MnZnPI (P3m1)

The starting structure is that of MnTe (P6_3/mmc), with Te replaced by equal parts of P and I and half of the Mn replaced by Zn in one ordered arrangement.

Structure relaxed by PBE in the program VASP. Relaxed separately: the machine-learned potential PET-OMat-S.

Computing times, on virtual CPUs of a shared server
Method | k-points | One run
PBE (VASP) | 13×13×6 | 2.6 min on 2 CPUs
PET-OMat-S | n/a | under 1 s on 1 CPU
One run is the wall time to compute the 4-atom cell from scratch, at fixed geometry with those k-points, plus any analysis of its bands, orbitals and charges, which differs between methods.

A machine-learned potential finds that this structure, once disturbed, distorts and gains at least 90 meV per atom. The density of states is a broadened average over interpolated bands, and can be 20% or more from the value at the Fermi level itself. The formation energy's elemental references include the I2 molecule, antiferromagnetic fcc Mn and orthorhombic P. The Fermi velocity is from interpolated bands, which at times puts it 10 to 20% too low. Bulk MnZnPI was computed with parallel spins. At its relaxed geometry under PBEsol, the lower of two antiparallel starts ends about 95 meV per magnetic atom lower, so the moment, gap and stability given are not the ground state's.

data_MnZnPI
_symmetry_space_group_name_H-M 'P3m1'
_symmetry_Int_Tables_number 156
_cell_length_a 3.876
_cell_length_b 3.876
_cell_length_c 7.232
_cell_angle_alpha 90
_cell_angle_beta 90
_cell_angle_gamma 120
loop_
_atom_site_label
_atom_site_fract_x
_atom_site_fract_y
_atom_site_fract_z
P1 0.6667 0.3333 0.7312
Mn1 0 0 0.957
Zn1 0 0 0.6061
I1 0.3333 0.6667 0.2058

Property | PBE | PET-OMat-S
Formation energy (eV/atom) | −0.081 | −0.090
Spin moment per atom (μB) | 1.22 | n/a
Volume per atom (Å³) | 23.52 | 22.62
Density of states at E_F (states/eV per atom) | 0.24 | n/a
Mean Fermi velocity (10⁵ m/s) | 2.6 | n/a

It has no band gap in PBE, and the states at the Fermi level are mainly Mn d.

At 0 K, PET-OMat-S finds it unstable against strain.